Cs3As2I9 (P-3m1)

Cs3As2I9 was derived from Cs3Sb2I9 (P-3m1) by replacing Sb by As.

VASP relaxed the cell in r2SCAN, with PBE PAW potentials (As, I, Cs_sv), a 450 eV cutoff, Gaussian smearing of 0.02 eV. That geometry also served for the hybrid HSE06@PBE (GPAW). A copy was also relaxed with PBE (GPAW).

Computing times, on virtual CPUs of a shared server
Method | k-points | One run
r2SCAN (VASP) | 4×4×3 | not given
r2SCAN (GPAW) | 4×4×3 | 11 min on 8 CPUs
PBE (GPAW) | 4×4×3 | 2.8 min on 4 CPUs
LAK (VASP) | 4×4×3 | not given
HSE06@PBE (GPAW) | 2×2×2 | 84 s on 4 CPUs
One run is the wall time to compute the 14-atom cell from scratch, at fixed geometry with those k-points, plus any analysis of its bands, orbitals and charges, which differs between methods.

Spin-orbit coupling is left out of the properties listed below, though the crystal holds I. The formation energy's elemental references include the I2 molecule.

The crystal is trigonal (P-3m1). Its primitive cell in extended XYZ format, in Å:
14
Lattice="-4.1591 7.2037 0 -4.1591 -7.2037 0 0 0 10.2074" pbc="T T T"
As -4.159 2.401 1.905
As -4.159 -2.401 8.303
I -4.159 0 0
I -2.08 3.602 0
I -2.08 -3.602 0
I -4.159 -4.708 6.837
I -2.162 -1.248 6.837
I -6.157 -1.248 6.837
I -2.162 1.248 3.37
I -6.157 1.248 3.37
I -4.159 4.708 3.37
Cs 0 0 0
Cs -4.159 2.401 6.928
Cs -4.159 -2.401 3.28

As has 6 I at 2.73 to 3.06 Å.

Band gap (eV): r2SCAN gives 1.54, HSE06@PBE gives 2.11, PBE gives 1.33
Formation energy (eV/atom): r2SCAN gives −1.085, PBE gives −0.959
Volume per atom (Å³): r2SCAN gives 43.69, PBE gives 45.68
Harmonic-mean electron mass (m_e): r2SCAN gives 0.271, PBE gives 0.290

In r2SCAN the gap is indirect; the valence edge is mainly I p; the conduction edge is mainly As p and I p.

At 0 K, the machine-learned potential PET-OMat-S finds no imaginary vibration in a supercell of 56 atoms.